Crystal record: PdMnO2 (P4/mmm)

This crystal was built from PdNiO2 (P4/mmm; itself made from NiO by substitution) by replacing Ni by Mn.

How was it computed?
We optimised the atoms and lattice with plane-wave PBE in VASP, keeping the symmetry. For comparison we relaxed it with the machine-learned potential PET-OMat-S.

Computing times, on virtual CPUs of a shared server
Method | k-points | One run
PBE (VASP) | 11×11×8 | 2.2 min on 1 CPU
PET-OMat-S | n/a | under 1 s on 1 CPU
One run is the wall time to compute the 4-atom cell from scratch, at fixed geometry with those k-points, plus any analysis of its bands, orbitals and charges, which differs between methods.

A machine-learned potential finds that this structure, once disturbed, distorts and gains at least 173 meV per atom. The density of states is a broadened average over interpolated bands, and can be 20% or more from the value at the Fermi level itself. PBE often misses the gap of magnetic compounds like this one. The formation energy's elemental references include antiferromagnetic fcc Mn. The Fermi velocity is from interpolated bands, which at times puts it 10 to 20% too low. Bulk PdMnO2 was computed with parallel spins. At its relaxed geometry under PBE, the lower of two antiparallel starts ends about 25 meV per magnetic atom lower, so the moment, gap and stability given are not the ground state's.

What does the calculation predict?
Property | PBE | PET-OMat-S
Formation energy (eV/atom) | −0.686 | n/a
Spin moment per atom (μB) | 1.21 | n/a
Volume per atom (Å³) | 11.34 | 11.54
Bulk modulus (GPa) | n/a | 150
Density of states at E_F (states/eV per atom) | 0.49 | n/a
Mean Fermi velocity (10⁵ m/s) | 5.1 | n/a

It has no band gap in PBE, and the states at the Fermi level are mainly Pd d, O p and Mn d.

What is known of its stability?
At 0 K, PET-OMat-S finds it unstable, with imaginary vibration in a supercell of 32 atoms (down to 257i cm⁻¹).

Where are the atoms?
The crystal is tetragonal (P4/mmm). Its primitive cell in POSCAR format:
PdMnO2
1.0
3.2088 0 0
0 3.2088 0
0 0 4.4053
O Mn Pd
2 1 1
Direct
0 0 0.5
0.5 0.5 0
0.5 0.5 0.5
0 0 0